Relaxed structures: In2SnSe

In In2SnSe, a fraction x of the Se atoms was replaced by S. Every composition used one cell of 8 atoms with 2 of these sites, and the atoms and the lattice relaxed.

In2SnSe (I-42d), relaxed in BEEF-vdW (VASP):
{"group": "I-42d", "cell": {"a": 6.543, "c": 13.347}, "sites": [["In", "8d", 0.247, 0.75, 0.625], ["Se", "4b", 0, 0, 0.5], ["Sn", "4a", 0, 0, 0]]}

In2SnSe (I-42d), relaxed in r2SCAN+rVV10 (our DFT code):
{"group": "I-42d", "cell": {"a": 6.342, "c": 12.959}, "sites": [["In", "8d", 0.2473, 0.75, 0.625], ["Se", "4b", 0, 0, 0.5], ["Sn", "4a", 0, 0, 0]]}

In2SnSe (I-42d), relaxed in HSE06 (VASP):
{"group": "I-42d", "cell": {"a": 6.357, "c": 13.062}, "sites": [["In", "8d", 0.2493, 0.75, 0.625], ["Se", "4b", 0, 0, 0.5], ["Sn", "4a", 0, 0, 0]]}

In2SnSe (I-42d), relaxed in PBE0-1/3 (VASP):
{"group": "I-42d", "cell": {"a": 6.325, "c": 13.005}, "sites": [["In", "8d", 0.2494, 0.75, 0.625], ["Se", "4b", 0, 0, 0.5], ["Sn", "4a", 0, 0, 0]]}

In2SnSe (I-42d), relaxed in LDA (SIESTA):
{"group": "I-42d", "cell": {"a": 6.317, "c": 12.868}, "sites": [["In", "8d", 0.2491, 0.75, 0.625], ["Se", "4b", 0, 0, 0.5], ["Sn", "4a", 0, 0, 0]]}

In4Sn2SeS (I-4), relaxed in PBEsol (our DFT code):
{"group": "I-4", "cell": {"a": 6.281, "c": 12.793}, "sites": [["In", "8g", 0.2388, 0.7422, 0.6279], ["S", "2d", 0, 0.5, 0.75], ["Se", "2b", 0, 0, 0.5], ["Sn", "2a", 0, 0, 0], ["Sn", "2c", 0, 0.5, 0.25]]}

In4Sn2SeS (I-4), relaxed in BEEF-vdW (VASP):
{"group": "I-4", "cell": {"a": 6.468, "c": 13.203}, "sites": [["In", "8g", 0.2395, 0.742, 0.628], ["S", "2d", 0, 0.5, 0.75], ["Se", "2b", 0, 0, 0.5], ["Sn", "2a", 0, 0, 0], ["Sn", "2c", 0, 0.5, 0.25]]}

In4Sn2SeS (I-4), relaxed in r2SCAN+rVV10 (our DFT code):
{"group": "I-4", "cell": {"a": 6.27, "c": 12.842}, "sites": [["In", "8g", 0.24, 0.7424, 0.6278], ["S", "2d", 0, 0.5, 0.75], ["Se", "2b", 0, 0, 0.5], ["Sn", "2a", 0, 0, 0], ["Sn", "2c", 0, 0.5, 0.25]]}

In4Sn2SeS (I-4), relaxed in HSE06 (VASP):
{"group": "I-4", "cell": {"a": 6.288, "c": 12.926}, "sites": [["In", "8g", 0.2418, 0.7426, 0.6277], ["S", "2d", 0, 0.5, 0.75], ["Se", "2b", 0, 0, 0.5], ["Sn", "2a", 0, 0, 0], ["Sn", "2c", 0, 0.5, 0.25]]}

In4Sn2SeS (I-4), relaxed in PBE0-1/3 (VASP):
{"group": "I-4", "cell": {"a": 6.263, "c": 12.848}, "sites": [["In", "8g", 0.2415, 0.7426, 0.6277], ["S", "2d", 0, 0.5, 0.75], ["Se", "2b", 0, 0, 0.5], ["Sn", "2a", 0, 0, 0], ["Sn", "2c", 0, 0.5, 0.25]]}

In4Sn2SeS (I-4), relaxed in LDA (SIESTA):
{"group": "I-4", "cell": {"a": 6.247, "c": 12.738}, "sites": [["In", "8g", 0.2414, 0.7422, 0.6279], ["S", "2d", 0, 0.5, 0.75], ["Se", "2b", 0, 0, 0.5], ["Sn", "2a", 0, 0, 0], ["Sn", "2c", 0, 0.5, 0.25]]}

In2SnS (I-42d), relaxed in BEEF-vdW (VASP):
{"group": "I-42d", "cell": {"a": 6.391, "c": 13.065}, "sites": [["In", "8d", 0.232, 0.75, 0.625], ["S", "4b", 0, 0, 0.5], ["Sn", "4a", 0, 0, 0]]}

In2SnS (I-42d), relaxed in r2SCAN+rVV10 (our DFT code):
{"group": "I-42d", "cell": {"a": 6.197, "c": 12.727}, "sites": [["In", "8d", 0.2328, 0.75, 0.625], ["S", "4b", 0, 0, 0.5], ["Sn", "4a", 0, 0, 0]]}

In2SnS (I-42d), relaxed in LDA (SIESTA):
{"group": "I-42d", "cell": {"a": 6.175, "c": 12.615}, "sites": [["In", "8d", 0.2338, 0.75, 0.625], ["S", "4b", 0, 0, 0.5], ["Sn", "4a", 0, 0, 0]]}
